Relaxed structures: Rb11RaK8Cu4Sb8

A second Ra atom was put on Rb sites at different distances from the first, in Ra-doped Rb3K2CuSb2. All runs used one cell of 32 atoms, in which the atoms and the lattice relaxed.

Rb11RaK8Cu4Sb8 (R3m), relaxed in PBEsol:
{"group": "R3m", "cell": {"a": 12.018, "c": 28.355}, "sites": [["Cu", "3a", 0, 0, 0.4978], ["Cu", "9b", 0.0101, 0.505, 0.5001], ["K", "3a", 0, 0, 0.2833], ["K", "3a", 0, 0, 0.7138], ["K", "9b", 0.0009, 0.5004, 0.7164], ["K", "9b", 0.0038, 0.5019, 0.2851], ["Ra", "3a", 0, 0, 0.8629], ["Rb", "3a", 0, 0, 0.0046], ["Rb", "3a", 0, 0, 0.1384], ["Rb", "9b", 0, 0.5, 0.0005], ["Rb", "9b", 0.0097, 0.5048, 0.1356], ["Rb", "9b", 0.167, 0.3341, 0.1961], ["Sb", "3a", 0, 0, 0.4096], ["Sb", "3a", 0, 0, 0.5857], ["Sb", "9b", 0.004, 0.502, 0.4128], ["Sb", "9b", 0.0109, 0.5054, 0.5879]]}

Rb5RaK4Cu2Sb4 (Cm), close pair, spin-polarized, relaxed in PBEsol:
{"group": "Cm", "cell": {"a": 20.286, "b": 12.02, "c": 11.732, "beta": 123.95}, "sites": [["Cu", "2a", 0.0029, 0, 0.5109], ["Cu", "2a", 0.4972, 0, 0.4889], ["Cu", "4b", 0.25, 0.2329, 0.0006], ["K", "2a", 0.215, 0, 0.2886], ["K", "2a", 0.217, 0.5, 0.2832], ["K", "2a", 0.2834, 0.5, 0.7172], ["K", "2a", 0.2857, 0, 0.7108], ["K", "4b", 0.0356, 0.2467, 0.2166], ["K", "4b", 0.4642, 0.2469, 0.7829], ["Ra", "2a", 0.1323, 0, 0.8597], ["Ra", "2a", 0.3687, 0, 0.1401], ["Rb", "2a", 0.0053, 0.5, 0.9969], ["Rb", "2a", 0.1377, 0.5, 0.8623], ["Rb", "2a", 0.3626, 0.5, 0.1385], ["Rb", "2a", 0.4957, 0.5, 0.0037], ["Rb", "4b", 0.1124, 0.2565, 0.6312], ["Rb", "4b", 0.2494, 0.2502, 0.4996], ["Rb", "4b", 0.3869, 0.2564, 0.3687], ["Sb", "2a", 0.0854, 0.5, 0.4019], ["Sb", "2a", 0.0875, 0, 0.4189], ["Sb", "2a", 0.4131, 0, 0.5817], ["Sb", "2a", 0.415, 0.5, 0.5984], ["Sb", "4b", 0.1605, 0.2421, 0.0832], ["Sb", "4b", 0.3387, 0.2418, 0.9163]]}

Rb5RaK4Cu2Sb4 (Cm), middle pair, spin-polarized, relaxed in PBEsol:
{"group": "Cm", "cell": {"a": 20.178, "b": 11.95, "c": 11.869, "beta": 124.06}, "sites": [["Cu", "2a", 0.0099, 0.5, 0.511], ["Cu", "2a", 0.0099, 0, 0.5107], ["Cu", "4b", 0.2438, 0.2506, 0.9915], ["K", "2a", 0.2182, 0.5, 0.2859], ["K", "2a", 0.2182, 0, 0.2863], ["K", "2a", 0.2843, 0.5, 0.714], ["K", "2a", 0.2847, 0, 0.7131], ["K", "4b", 0.0321, 0.2498, 0.2131], ["K", "4b", 0.4612, 0.2497, 0.7834], ["Ra", "2a", 0.1379, 0.5, 0.867], ["Ra", "2a", 0.1387, 0, 0.8673], ["Rb", "2a", 0.37, 0, 0.1473], ["Rb", "2a", 0.3703, 0.5, 0.1468], ["Rb", "2a", 0.4955, 0, 0.0048], ["Rb", "2a", 0.4956, 0.5, 0.0037], ["Rb", "4b", 0.1113, 0.2498, 0.625], ["Rb", "4b", 0.2467, 0.2503, 0.4969], ["Rb", "4b", 0.3867, 0.2501, 0.3649], ["Sb", "2a", 0.0902, 0.5, 0.4101], ["Sb", "2a", 0.0904, 0, 0.41], ["Sb", "2a", 0.4213, 0, 0.5968], ["Sb", "2a", 0.4219, 0.5, 0.5978], ["Sb", "4b", 0.1573, 0.2494, 0.0804], ["Sb", "4b", 0.3324, 0.2497, 0.9086]]}

Rb5RaK4Cu2Sb4 (Cm), far pair, relaxed in PBEsol:
{"group": "Cm", "cell": {"a": 20.053, "b": 12.022, "c": 11.707, "beta": 123.39}, "sites": [["Cu", "2a", 0.0023, 0.5, 0.4983], ["Cu", "2a", 0.0057, 0, 0.5113], ["Cu", "4b", 0.247, 0.2417, 0.9948], ["K", "2a", 0.217, 0, 0.287], ["K", "2a", 0.2227, 0.5, 0.2904], ["K", "2a", 0.2811, 0, 0.7059], ["K", "2a", 0.2833, 0.5, 0.7174], ["K", "4b", 0.0339, 0.2433, 0.2206], ["K", "4b", 0.4632, 0.2527, 0.7782], ["Ra", "2a", 0.1388, 0, 0.864], ["Ra", "2a", 0.4998, 0, 0.0025], ["Rb", "2a", 0.1392, 0.5, 0.8614], ["Rb", "2a", 0.3612, 0.5, 0.1377], ["Rb", "2a", 0.3666, 0, 0.1483], ["Rb", "2a", 0.4956, 0.5, 0.0033], ["Rb", "4b", 0.112, 0.2575, 0.6316], ["Rb", "4b", 0.2491, 0.2503, 0.4996], ["Rb", "4b", 0.3872, 0.2493, 0.363], ["Sb", "2a", 0.0864, 0.5, 0.3993], ["Sb", "2a", 0.089, 0, 0.4155], ["Sb", "2a", 0.4173, 0, 0.5945], ["Sb", "2a", 0.4173, 0.5, 0.5986], ["Sb", "4b", 0.1569, 0.2491, 0.0806], ["Sb", "4b", 0.3391, 0.2403, 0.9139]]}

Rb3K2CuSb2 (R3m), relaxed in PBEsol:
{"group": "R3m", "cell": {"a": 12.019, "c": 28.083}, "sites": [["Cu", "3a", 0, 0, 0.5], ["Cu", "9b", 0.1667, 0.3335, 0.8333], ["K", "3a", 0, 0, 0.2838], ["K", "3a", 0, 0, 0.7162], ["K", "9b", 0, 0.5, 0.7162], ["K", "9b", 0.0001, 0.5, 0.2837], ["Rb", "3a", 0, 0, 0.138], ["Rb", "3a", 0, 0, 0.8619], ["Rb", "3a", 0, 0, 0], ["Rb", "9b", 0.0001, 0.5, 0.138], ["Rb", "9b", 0.0001, 0.5001, 0], ["Rb", "9b", 0.0001, 0.5001, 0.8621], ["Sb", "3a", 0, 0, 0.4117], ["Sb", "3a", 0, 0, 0.5883], ["Sb", "9b", 0, 0.5, 0.4117], ["Sb", "9b", 0.0001, 0.5001, 0.5883]]}
